Relaxed structures from a DFT study of interstitial Cr in SrTiO3 (Pm-3m)

They can include metastable forms and reference structures, such as a clean host or a free molecule. Learned potentials proposed many of the starting structures, and made any amorphous part.

A periodic cell (CrO36Sr12Ti12, charge +4), relaxed in r2SCAN:
61
Lattice="3.9067 7.8133 3.9067 3.9067 3.9067 -7.8133 -3.9067 7.8133 -3.9067" pbc="T T T"
Ti 1.962 9.669 -9.664
Ti 1.955 13.785 -9.672
Sr -0.033 11.747 -7.857
Sr -0.008 7.807 -7.781
Sr 3.861 7.794 -7.789
O 1.954 9.821 -7.844
O 1.893 13.651 -7.84
Sr 3.879 15.67 -7.807
O 3.912 5.867 -5.958
Ti -2 9.877 -5.985
Ti 1.941 5.875 -5.871
O 1.956 7.829 -5.904
O 3.904 9.698 -5.905
O -0.003 9.826 -5.875
Ti 1.94 9.832 -5.86
O 2.043 11.741 -5.867
O 5.707 11.732 -5.9
Ti 1.933 13.69 -5.87
Ti 5.792 13.683 -5.905
O 3.877 13.803 -5.926
O 1.834 15.619 -5.878
O 3.884 17.534 -5.863
O -0.044 5.86 -5.788
O 0.001 13.562 -5.816
O -1.896 7.82 -5.672
Sr 7.182 11.727 -3.952
Sr 0.019 3.943 -3.95
O 2.04 5.84 -3.909
O -2.043 6.062 -3.915
Cr -1.966 7.82 -3.916
Sr 0.599 7.824 -3.885
Sr 3.947 7.847 -3.916
O -1.894 9.577 -3.919
O 5.785 9.715 -3.926
O 1.998 9.832 -3.91
Sr -0.007 11.697 -3.932
Sr 3.833 11.705 -3.919
O 1.98 13.706 -3.906
O 5.738 13.71 -3.93
O 1.923 17.531 -3.899
O -2.034 7.819 -2.158
Ti 1.923 13.576 -2.068
O -1.894 3.934 -2.016
O -0.019 5.946 -2.016
O -0.016 9.685 -1.95
Ti 5.838 9.734 -1.973
O -1.903 11.706 -2.033
O -0.014 13.769 -1.975
O 1.867 3.892 -1.912
Ti 1.983 5.862 -1.93
O 2.075 7.815 -1.934
Ti 1.983 9.775 -1.904
O 3.882 9.846 -1.93
O 1.871 11.747 -1.894
O 5.824 11.714 -1.934
O 1.927 5.864 -0.024
Sr 0.007 7.821 0
Sr 3.866 7.822 -0.008
O 1.953 9.776 -0.003
Ti 1.894 5.865 1.884
O 3.899 9.694 1.998

A periodic cell (CrO36Sr12Ti12, charge +4, atomic moments summing to 1.7 μB), relaxed in r2SCAN:
61
Lattice="3.9067 7.8133 3.9067 3.9067 3.9067 -7.8133 -3.9067 7.8133 -3.9067" pbc="T T T"
Ti 1.963 9.663 -9.67
Ti 1.963 13.784 -9.683
Sr -0.031 11.744 -7.859
Sr -0.005 7.807 -7.784
Sr 3.864 7.792 -7.798
O 1.967 9.823 -7.844
O 1.897 13.655 -7.844
Sr 3.887 15.671 -7.801
O 3.919 5.864 -5.968
Ti -1.999 9.882 -5.976
Ti 1.939 5.875 -5.87
O 1.954 7.826 -5.897
O 3.905 9.696 -5.903
O 0.001 9.831 -5.892
Ti 1.945 9.829 -5.865
O 2.042 11.741 -5.866
O 5.71 11.732 -5.886
Ti 1.934 13.689 -5.872
Ti 5.793 13.681 -5.901
O 3.875 13.802 -5.921
O 1.835 15.622 -5.878
O -0.048 5.866 -5.776
O 0.002 13.561 -5.822
O 3.879 17.527 -5.846
O -1.88 7.826 -5.696
Sr 0.012 3.945 -3.941
O 2.042 5.855 -3.912
O -2.056 6.014 -3.907
Cr -1.969 7.818 -3.917
Sr 0.58 7.835 -3.889
Sr 3.952 7.852 -3.912
O -1.881 9.621 -3.927
O 5.795 9.729 -3.921
O 1.991 9.82 -3.914
Sr -0.014 11.693 -3.94
Sr 3.829 11.701 -3.922
Sr 7.204 11.718 -3.947
O 1.977 13.706 -3.902
O 5.737 13.694 -3.924
O -2.056 7.811 -2.137
Ti 1.912 13.574 -2.06
O -1.887 3.926 -2.006
O -0.014 5.96 -2.025
O -0.014 9.667 -1.956
Ti 5.837 9.732 -1.968
O -1.893 11.711 -2.019
O -0.017 13.788 -1.971
O 1.86 3.9 -1.922
Ti 1.982 5.867 -1.932
O 2.074 7.815 -1.949
Ti 1.984 9.771 -1.905
O 3.881 9.851 -1.931
O 1.861 11.741 -1.909
O 5.828 11.72 -1.938
O 1.927 5.87 -0.02
Sr 0.007 7.822 -0.005
Sr 3.866 7.821 -0.013
O 5.819 9.721 0.01
O 1.95 9.771 -0.002
Ti 1.892 5.87 1.886
O 3.893 9.681 2.006

A periodic cell (CrO36Sr12Ti12, charge +2, atomic moments summing to 3.5 μB), relaxed in r2SCAN:
61
Lattice="3.9067 7.8133 3.9067 3.9067 3.9067 -7.8133 -3.9067 7.8133 -3.9067" pbc="T T T"
O 1.917 11.712 -9.778
Ti 1.941 9.703 -9.722
Ti 1.948 13.714 -9.731
Sr -0.024 11.726 -7.867
Sr 3.874 7.757 -7.826
O -1.871 9.752 -7.808
O 1.846 9.767 -7.832
O 2.013 13.68 -7.83
Sr 3.88 15.652 -7.819
O 3.9 9.7 -6.021
O 3.871 17.547 -5.961
Ti 1.931 5.853 -5.882
O 1.97 7.809 -5.885
Ti -1.983 9.813 -5.932
Ti 1.949 9.803 -5.896
O 2.032 11.72 -5.873
O 5.726 11.723 -5.894
O 0.009 13.573 -5.931
Ti 1.934 13.668 -5.88
Ti 5.801 13.681 -5.916
O 1.848 15.62 -5.859
O 3.904 5.858 -5.839
O -1.937 7.811 -5.846
O 0.015 9.785 -5.774
O 3.871 13.768 -5.802
Sr 7.23 11.677 -3.95
Sr -0.005 3.95 -3.923
O 1.947 5.83 -3.904
O -1.899 5.869 -3.905
Cr -1.971 7.808 -3.906
Sr 0.549 7.842 -3.899
Sr 3.961 7.801 -3.927
O -2.034 9.748 -3.92
O 2.096 9.773 -3.909
O 5.687 9.751 -3.912
Sr -0.011 11.682 -3.935
Sr 3.817 11.723 -3.922
O 1.868 13.665 -3.905
O 5.84 13.691 -3.921
Sr 3.888 15.608 -3.883
O 0.007 9.698 -2.066
O -1.927 3.915 -1.968
Ti 5.823 9.72 -1.954
O -1.913 11.707 -1.973
Ti 1.913 13.624 -2.018
O 3.886 13.665 -1.988
O 1.904 3.885 -1.949
Ti 1.971 5.834 -1.936
O 0.011 5.892 -1.894
O 2.053 7.801 -1.937
Ti 1.976 9.784 -1.926
O 1.887 11.726 -1.945
O 5.825 11.714 -1.94
O -0.036 13.736 -1.857
O 3.885 9.826 -1.804
O 2.057 5.841 -0.01
Sr -0.011 7.808 -0.042
Sr 3.883 7.805 0.004
O 1.82 9.777 -0.005
Ti 1.891 5.828 1.886
O 3.871 9.717 1.878

A periodic cell (CrO36Sr12Ti12, charge +6), relaxed in r2SCAN:
61
Lattice="3.9067 7.8133 3.9067 3.9067 3.9067 -7.8133 -3.9067 7.8133 -3.9067" pbc="T T T"
O -0.03 9.734 -9.701
O 2.034 7.792 -9.649
O 1.925 15.589 -9.607
Ti 2.147 13.797 -9.475
O 2.017 9.979 -7.879
Sr 0.011 11.714 -7.894
Sr 3.822 7.989 -7.824
O 1.776 13.476 -7.779
Sr 3.964 15.608 -7.7
O 4.105 5.754 -6.507
O 0.008 9.691 -6.075
Ti -1.788 9.898 -6.113
O 2.04 7.791 -5.958
O 3.919 13.657 -5.969
Ti 1.838 5.835 -5.914
Ti 1.99 9.791 -5.85
O 3.894 9.768 -5.867
O 1.962 15.563 -5.944
O 1.949 3.868 -5.759
Ti 5.741 13.596 -5.837
O -0.009 5.939 -5.731
O 1.97 11.716 -5.713
O 0.004 13.637 -5.737
Ti 1.902 13.663 -5.743
O -2.025 7.974 -5.164
O 2.164 5.929 -3.951
Sr 3.962 15.576 -3.953
Sr 0.228 7.756 -3.902
Sr 3.878 7.858 -3.883
Cr -2.633 9.065 -3.886
O 1.87 9.71 -3.887
O 5.722 9.674 -3.89
O -1.488 10.192 -3.904
Sr 7.312 11.237 -3.882
Sr 3.843 11.656 -3.882
Sr 0.187 11.87 -3.862
O 5.676 13.535 -3.897
O 2.021 13.832 -3.822
O -2.006 7.988 -2.585
O 1.903 3.88 -2.181
O 0.007 5.916 -2.057
Ti -1.942 5.752 -1.959
Ti 1.973 5.879 -2.026
Ti 5.799 9.649 -1.962
O 3.885 9.744 -1.987
O 1.97 11.728 -1.983
O -0.011 13.665 -1.968
O 1.976 7.798 -1.872
Ti 2.026 9.722 -1.903
Ti 1.915 13.575 -1.855
O 0.038 9.731 -1.687
O 0.194 1.856 -1.255
Sr 3.888 11.746 -0.053
O 1.904 5.714 -0.01
Sr 3.817 7.715 0.002
O 5.646 9.489 0.018
O 1.854 13.497 0.027
Sr 0.052 7.756 0.052
O 2.176 9.803 0.092
Ti 1.893 5.803 1.86
O 1.965 7.769 1.906

A periodic cell (CrO36Sr12Ti12, charge +3, atomic moments summing to 2.6 μB), relaxed in r2SCAN:
61
Lattice="3.9067 7.8133 3.9067 3.9067 3.9067 -7.8133 -3.9067 7.8133 -3.9067" pbc="T T T"
Ti 1.964 9.693 -9.69
Ti 1.956 13.76 -9.699
Sr -0.025 11.744 -7.87
Sr -0.008 7.806 -7.776
Sr 3.866 7.782 -7.799
O 1.979 9.811 -7.845
O 1.89 13.664 -7.839
Sr 3.89 15.68 -7.811
O 3.904 5.896 -5.956
Ti -2.001 9.854 -5.956
Ti 1.939 5.87 -5.87
O 1.931 7.828 -5.897
O 3.902 9.68 -5.9
Ti 1.939 9.825 -5.87
O 0.008 9.853 -5.909
O 2.067 11.74 -5.87
O 5.699 11.733 -5.886
Ti 1.934 13.685 -5.871
Ti 5.795 13.692 -5.9
O 3.873 13.82 -5.928
O 1.811 15.621 -5.872
O 1.946 3.903 -5.843
O -0.029 5.836 -5.788
O -1.883 7.822 -5.769
O 0.003 13.542 -5.816
O 3.871 17.506 -5.83
Sr 7.201 11.722 -3.956
Sr 0.007 3.955 -3.942
O 2.042 5.855 -3.91
O -2.052 5.967 -3.913
Cr -1.968 7.818 -3.916
Sr 0.58 7.831 -3.88
Sr 3.957 7.849 -3.918
O -1.884 9.671 -3.921
O 5.799 9.728 -3.921
O 1.986 9.819 -3.913
Sr -0.017 11.684 -3.929
Sr 3.827 11.702 -3.915
O 1.984 13.696 -3.903
O 5.739 13.693 -3.926
O -2.053 7.818 -2.064
O -1.882 3.933 -2.003
O 0 5.955 -2.027
O 2.083 7.815 -1.95
Ti 5.84 9.731 -1.963
O -1.892 11.709 -2.014
Ti 1.921 13.601 -2.043
O -0.032 13.775 -1.987
O 1.854 3.895 -1.926
Ti 1.979 5.857 -1.933
O 0.001 9.68 -1.94
Ti 1.98 9.778 -1.907
O 3.881 9.867 -1.934
O 1.86 11.745 -1.915
O 1.919 5.868 -0.022
Sr 0.001 7.824 -0.02
Sr 3.871 7.818 0
O 5.806 9.734 0.011
O 1.959 9.773 0.001
Ti 1.895 5.863 1.888
O 3.878 9.686 2.006

A periodic cell (CrO36Sr12Ti12, charge +6), relaxed in r2SCAN:
61
Lattice="3.9067 7.8133 3.9067 3.9067 3.9067 -7.8133 -3.9067 7.8133 -3.9067" pbc="T T T"
Sr 0.063 11.848 -11.328
O 2.177 5.863 -7.868
Sr 0.02 11.708 -7.867
O 2.107 13.653 -7.877
Sr 3.863 7.803 -7.839
O 1.816 9.754 -7.839
O 3.896 9.824 -6.085
Ti 1.946 13.664 -6.103
Ti 2.007 5.923 -5.991
O 3.963 17.536 -6.01
O 2.003 3.891 -5.882
O 1.968 7.805 -5.886
O -0.08 9.652 -5.855
Ti -1.926 9.802 -5.929
Ti 1.885 9.808 -5.929
O 2.064 15.544 -5.914
Ti 5.669 9.639 -5.769
O 1.878 11.738 -5.808
O 3.945 13.548 -5.758
O 3.916 5.873 -5.718
Sr 3.829 7.801 -4.059
O 1.7 5.802 -3.981
Sr 0.022 7.873 -3.952
O -2.123 9.77 -3.955
O 1.978 9.766 -4.007
Sr 3.945 11.651 -3.953
Sr -0.019 11.798 -4.002
Sr 3.926 15.657 -4.023
O 2.004 17.528 -3.964
O -1.584 5.772 -3.873
O 5.652 9.657 -3.906
O 1.22 14.096 -3.472
O 3.912 13.674 -2.301
Ti 1.917 5.878 -2.214
O 3.876 5.851 -2.178
O 1.893 7.801 -2.12
Ti -1.892 9.776 -2.071
O -0.025 9.795 -2.128
Ti 1.912 9.821 -2.117
O 3.841 9.954 -2.063
O 1.829 11.77 -2.073
O -1.797 3.799 -1.997
O 1.85 3.857 -1.953
O -1.876 7.788 -1.97
Ti 5.982 9.832 -2.016
Ti -1.826 5.875 -1.938
Ti 2.183 13.554 -1.833
O 1.704 15.53 -1.688
O 0.086 5.845 -1.649
O 0.03 13.784 -1.227
Sr 3.906 8.029 -0.816
Sr 0.05 7.849 -0.105
O 1.865 9.705 -0.063
Sr 3.964 11.595 -0.077
Sr 0.048 11.641 0.036
O 2.646 6.29 0.409
Cr 3.939 7.23 1.612
O 3.922 9.136 1.568
O 1.988 3.924 1.821
Ti 1.922 9.768 1.869
O 2.266 7.7 2.223

A periodic cell (CrO36Sr12Ti12, charge +5, atomic moments summing to 0.9 μB), relaxed in r2SCAN:
61
Lattice="3.9067 7.8133 3.9067 3.9067 3.9067 -7.8133 -3.9067 7.8133 -3.9067" pbc="T T T"
Ti 1.876 13.671 -9.818
O 1.876 7.788 -9.233
O 1.816 9.943 -7.81
Sr -0.028 11.747 -7.799
O 2.107 13.609 -7.825
O 2.283 5.59 -7.749
Sr -0.055 7.891 -7.396
Cr 4.278 15.26 -6.156
O 2.416 15.52 -6.067
O 4.034 17.132 -6.086
O 2.015 7.802 -5.956
O 5.727 7.825 -5.965
Ti 1.967 9.8 -5.969
O 3.889 9.835 -6.003
Ti -1.928 9.824 -5.858
Ti 1.862 13.607 -5.882
O 2.079 3.806 -5.771
Ti 1.993 5.885 -5.803
O 1.996 11.757 -5.767
O 3.933 5.829 -5.668
O -1.918 7.803 -5.75
O 0.013 9.776 -5.717
Ti 6.082 13.511 -5.635
O 3.966 13.786 -5.305
Sr 0.03 3.954 -3.977
Sr 3.928 7.824 -3.982
O 5.792 9.824 -3.985
Sr -0.035 11.746 -4.021
O 2.117 17.44 -3.955
O 1.866 5.943 -3.899
Sr -0.009 7.828 -3.918
O 2.099 9.669 -3.936
O -2.131 9.777 -3.945
Sr 3.91 11.699 -3.865
O 1.844 13.777 -3.917
Ti 1.919 9.769 -2.168
O 3.941 5.981 -2.061
O -0.003 9.784 -2.114
O 3.971 13.62 -2.061
O 2.014 3.912 -2.033
Ti -1.851 5.934 -1.992
Ti 1.938 5.919 -1.951
O -1.994 7.769 -2.045
O 1.982 11.689 -2.035
Ti 1.971 13.707 -2.018
O -0.013 13.811 -2.014
O -0.002 5.788 -1.878
Ti 5.824 9.791 -1.943
O 1.901 7.865 -1.787
O 3.944 9.674 -1.835
Sr -0.204 11.894 -0.729
O 2.027 5.8 -0.062
Sr -0.037 7.867 -0.063
Sr 0.062 3.93 0.027
Sr 3.94 7.77 0
O 2.056 13.554 0.004
Sr 0.097 15.481 0.021
O 1.282 10.449 0.472
O 1.874 7.88 1.696
O 3.901 9.82 1.672
Ti 1.862 5.925 1.861

A periodic cell (CrO36Sr12Ti12, charge +4, atomic moments summing to 1.8 μB), relaxed in r2SCAN:
61
Lattice="3.9067 7.8133 3.9067 3.9067 3.9067 -7.8133 -3.9067 7.8133 -3.9067" pbc="T T T"
O 0.045 9.851 -9.773
Sr 0.762 8.018 -7.912
Sr 3.887 3.904 -7.767
O 2.067 5.846 -7.767
O 2.061 9.929 -7.776
Sr 0.058 11.659 -7.774
Sr 3.928 11.704 -7.782
O 2.053 13.688 -7.76
Sr 3.892 15.556 -7.642
O 2.126 7.813 -5.853
Ti 1.947 13.58 -5.896
Ti 2.148 5.87 -5.836
O 5.667 7.773 -5.846
O 0.024 9.645 -5.769
Ti 5.829 9.741 -5.846
Ti -1.97 9.823 -5.772
Ti 2.001 9.792 -5.761
O 3.924 9.892 -5.801
O 3.915 5.686 -5.696
O 1.848 11.731 -5.721
O 3.881 13.587 -5.701
O 2.098 15.526 -5.481
O 1.688 5.9 -3.972
O -1.745 5.925 -3.924
Sr 3.913 7.846 -3.891
Sr 0.043 7.871 -3.917
O -2.027 9.755 -3.893
Sr -0.053 11.702 -3.909
Sr 3.967 11.749 -3.889
O 1.41 13.732 -3.879
Sr -0.009 3.878 -3.828
O 5.788 9.635 -3.77
O 2.04 9.751 -3.85
O 2.142 17.198 -3.789
Cr 2.283 15.295 -3.592
O 3.46 14.264 -2.608
O 3.844 5.932 -2.176
O 2.027 3.867 -2.053
O -0.012 2.072 -2.023
Ti 1.964 5.881 -2.048
Ti -1.831 5.985 -1.961
O -1.809 7.852 -1.971
O 0.009 9.942 -2.002
O 1.474 15.597 -1.997
O 0.031 5.775 -1.865
O 1.826 7.809 -1.948
Ti -1.855 9.816 -1.921
Ti 1.996 9.759 -1.932
Ti 5.889 9.796 -1.94
O 2.186 11.732 -1.938
O 5.711 11.694 -1.851
O 3.92 9.621 -1.776
Ti 1.764 13.515 -1.792
O -0.067 13.391 -1.678
Sr 0.12 3.961 -0.012
O 2.017 5.801 0.037
Sr 3.505 7.822 -0.031
O 1.827 9.73 0.031
O 1.977 11.731 1.861
O 2.06 7.764 2.037
Ti 1.993 9.765 1.966

A periodic cell (CrO36Sr12Ti12, charge +4), relaxed in r2SCAN:
61
Lattice="3.9067 7.8133 3.9067 3.9067 3.9067 -7.8133 -3.9067 7.8133 -3.9067" pbc="T T T"
O 0.037 9.856 -9.772
Sr 0.739 7.958 -7.878
Sr 3.892 3.903 -7.772
O 2.071 5.831 -7.757
O 2.052 9.91 -7.772
Sr 0.061 11.652 -7.775
Sr 3.922 11.697 -7.785
O 2.06 13.707 -7.761
Sr 3.901 15.57 -7.658
Ti 1.957 13.578 -5.906
Ti 2.157 5.865 -5.832
O 2.134 7.806 -5.835
O 5.673 7.776 -5.846
O 0.028 9.657 -5.765
Ti 5.832 9.734 -5.845
Ti -1.963 9.85 -5.763
Ti 1.997 9.789 -5.77
O 3.925 9.894 -5.801
O 3.923 5.678 -5.69
O 1.851 11.733 -5.743
O 3.888 13.589 -5.717
O 2.102 15.541 -5.458
O 1.688 5.889 -3.969
O -1.76 5.926 -3.915
Sr 3.917 7.848 -3.894
Sr 0.033 7.862 -3.931
O -2.02 9.759 -3.892
O 2.039 9.763 -3.85
Sr -0.046 11.711 -3.906
Sr 3.957 11.762 -3.895
O 1.476 13.713 -3.902
Sr -0.009 3.871 -3.822
O 5.799 9.637 -3.779
O 2.137 17.218 -3.796
Cr 2.189 15.34 -3.599
O 3.416 14.265 -2.583
O 3.851 5.949 -2.165
O -0.003 2.085 -2.012
O 2.043 3.876 -2.049
Ti 1.958 5.882 -2.05
O 1.815 7.807 -1.957
O -1.803 7.85 -1.958
O 0.014 9.946 -1.999
O 1.504 15.629 -1.992
O 0.026 5.765 -1.868
Ti -1.846 5.967 -1.95
Ti 1.996 9.747 -1.94
Ti -1.849 9.81 -1.921
Ti 5.881 9.809 -1.949
O 2.195 11.718 -1.921
O 5.7 11.693 -1.855
O 3.923 9.603 -1.783
Ti 1.809 13.499 -1.789
O -0.048 13.418 -1.724
Sr 0.108 3.964 -0.004
O 2.002 5.796 0.032
Sr 3.473 7.792 -0.025
O 1.835 9.723 0.033
O 1.967 11.731 1.858
O 2.058 7.767 2.04
Ti 1.992 9.762 1.958

A periodic cell (CrO36Sr12Ti12, charge +3, atomic moments summing to 2.7 μB), relaxed in r2SCAN:
61
Lattice="3.9067 7.8133 3.9067 3.9067 3.9067 -7.8133 -3.9067 7.8133 -3.9067" pbc="T T T"
O 1.801 11.728 -9.835
O 1.922 9.684 -7.897
Sr 0.006 11.732 -7.899
O 2.121 6.114 -7.792
O -1.831 9.896 -7.823
O 2.042 13.783 -7.821
Cr 4.155 11.99 -6.17
O 2.208 11.785 -6.07
Ti -1.946 9.784 -5.955
Ti 1.941 9.764 -6.002
O 3.96 10.023 -6.032
O 3.873 17.5 -5.97
O 0.022 5.905 -5.918
Ti 1.973 5.874 -5.882
O 0.013 13.604 -5.942
Ti 1.89 13.738 -5.9
O 3.915 5.921 -5.803
O 2.029 7.913 -5.765
O 0.062 9.869 -5.83
O 1.904 15.616 -5.692
O 3.875 13.709 -5.493
O 5.838 11.717 -5.416
Sr -0.031 7.815 -4.088
O -1.936 5.987 -3.96
O -2.049 9.747 -3.963
Sr -0.053 11.721 -3.957
Sr 0.057 3.976 -3.937
O 1.965 5.805 -3.945
Sr -3.89 7.829 -3.91
Sr 3.887 7.787 -3.936
O 5.702 9.582 -3.857
O 2.076 9.946 -3.925
O 1.795 13.494 -3.865
Sr 3.874 15.654 -3.916
Sr 3.865 11.716 -3.503
Ti -2.064 5.82 -2.121
O -0.008 5.776 -2.079
O 1.958 7.821 -2.114
Ti -2.03 9.8 -2.058
O -0.02 9.766 -2.117
Ti 1.905 9.757 -2.127
O 5.898 11.753 -2.059
O 1.981 15.649 -2.076
Ti 1.961 5.821 -2.036
Ti 5.818 9.733 -1.993
Ti 1.906 13.687 -2.012
O 1.942 3.92 -1.898
O -0.028 13.717 -1.86
O 3.852 9.785 -1.758
O 1.941 11.676 -1.739
Sr -0.148 7.686 -0.765
Sr -0.035 11.652 -0.065
Sr 0.06 4.009 -0.036
O 2.008 5.99 -0.013
Sr 3.827 7.817 -0.04
O 1.408 9.18 0.366
O 1.933 11.698 1.686
O 1.916 3.947 1.846
O 3.896 9.772 1.751
Ti 2.002 5.834 1.935
Ti 2.071 9.893 2.042

A periodic cell (CrO36Sr12Ti12, charge +3, atomic moments summing to 2.7 μB), relaxed in r2SCAN:
61
Lattice="3.9067 7.8133 3.9067 3.9067 3.9067 -7.8133 -3.9067 7.8133 -3.9067" pbc="T T T"
Sr -0.008 11.717 -11.681
O 0.045 9.872 -9.792
Sr 0.733 7.971 -7.883
O 2.08 5.838 -7.765
O 2.041 9.907 -7.78
Sr 0.046 11.657 -7.763
Sr 3.906 11.705 -7.78
O 2.056 13.682 -7.767
O -1.771 9.501 -7.72
Sr 3.897 15.575 -7.671
Ti 1.953 13.607 -5.872
Ti 2.128 5.862 -5.829
O 2.134 7.808 -5.845
O 5.661 7.782 -5.826
O 0.026 9.643 -5.761
Ti 5.847 9.734 -5.827
Ti -1.962 9.795 -5.774
Ti 2.009 9.804 -5.773
O 3.923 9.9 -5.811
O 1.84 11.724 -5.763
O 3.903 5.673 -5.688
O 3.886 13.575 -5.702
O 2.117 15.557 -5.591
O 1.683 5.896 -3.963
O -1.759 5.882 -3.908
Sr 0.02 7.842 -3.941
Sr 3.92 7.843 -3.882
O -2.034 9.796 -3.878
O 2.038 9.758 -3.854
Sr -0.043 11.707 -3.906
Sr 3.946 11.765 -3.873
O 1.476 13.677 -3.906
Sr 0.003 3.865 -3.827
O 5.789 9.668 -3.786
Cr 2.23 15.363 -3.629
O 3.496 14.2 -2.536
O 3.838 5.948 -2.167
O -0.015 2.074 -2.023
O 2.031 3.881 -2.025
Ti 1.956 5.861 -2.038
Ti -1.851 5.962 -1.963
O -1.799 7.844 -1.978
O 0.003 9.946 -2.001
O 0.022 5.762 -1.858
O 1.812 7.809 -1.94
Ti -1.863 9.806 -1.911
Ti 1.984 9.752 -1.942
Ti 5.883 9.791 -1.935
O 2.174 11.714 -1.911
O 5.686 11.701 -1.864
O 1.562 15.631 -1.899
O 3.91 9.607 -1.785
Ti 1.833 13.528 -1.815
O -0.054 13.434 -1.72
Sr 0.119 3.954 -0.008
O 2.007 5.805 0.037
Sr 3.509 7.796 -0.032
O 1.833 9.717 0.035
O 1.957 11.722 1.865
O 2.061 7.77 2.03
Ti 1.993 9.758 1.964

A periodic cell (CrO36Sr12Ti12, charge +5, atomic moments summing to 0.9 μB), relaxed in r2SCAN:
61
Lattice="3.9067 7.8133 3.9067 3.9067 3.9067 -7.8133 -3.9067 7.8133 -3.9067" pbc="T T T"
O 0.053 9.851 -9.77
Sr 0.732 8.059 -7.961
Sr 3.874 3.909 -7.752
O 2.04 5.846 -7.762
O 2.072 9.938 -7.776
Sr 0.073 11.679 -7.788
Sr 3.925 11.707 -7.784
O 2.048 13.699 -7.76
Sr 3.881 15.536 -7.617
O 2.104 7.814 -5.864
O 5.665 7.772 -5.859
Ti 5.812 9.736 -5.859
Ti 1.952 13.569 -5.922
Ti 2.165 5.881 -5.843
O 0.024 9.65 -5.77
Ti 1.988 9.788 -5.769
Ti -1.965 9.857 -5.769
O 3.924 9.883 -5.799
O 3.927 5.697 -5.716
O 1.852 11.736 -5.708
O 3.887 13.578 -5.708
O 2.141 15.5 -5.39
O 1.71 5.905 -3.974
O -1.733 5.956 -3.933
Sr 3.909 7.846 -3.902
Sr 0.06 7.887 -3.898
O -2.009 9.742 -3.905
O 2.041 9.751 -3.852
Sr -0.062 11.693 -3.92
Sr 3.985 11.717 -3.912
O 1.376 13.759 -3.861
Sr -0.008 3.885 -3.826
O 5.794 9.615 -3.755
O 2.173 17.105 -3.764
Cr 2.233 15.234 -3.52
O 3.43 14.335 -2.641
O 2.042 3.869 -2.071
Ti 1.964 5.891 -2.057
O 3.861 5.954 -2.146
O 0.007 2.059 -2.024
Ti -1.824 6 -1.954
O 1.826 7.818 -1.952
O -1.805 7.86 -1.963
O 0.018 9.957 -1.999
O 2.224 11.741 -1.965
O 1.402 15.57 -2.036
O 0.042 5.782 -1.873
Ti -1.846 9.826 -1.936
Ti 1.996 9.758 -1.942
Ti 5.885 9.801 -1.941
O 3.933 9.616 -1.769
O 5.728 11.685 -1.844
Ti 1.721 13.468 -1.753
O -0.071 13.345 -1.653
Sr 0.1 3.969 -0.015
O 2.016 5.801 0.037
Sr 3.475 7.839 -0.048
O 1.832 9.741 0.029
O 2 11.732 1.851
O 2.068 7.757 2.04
Ti 1.99 9.77 1.968
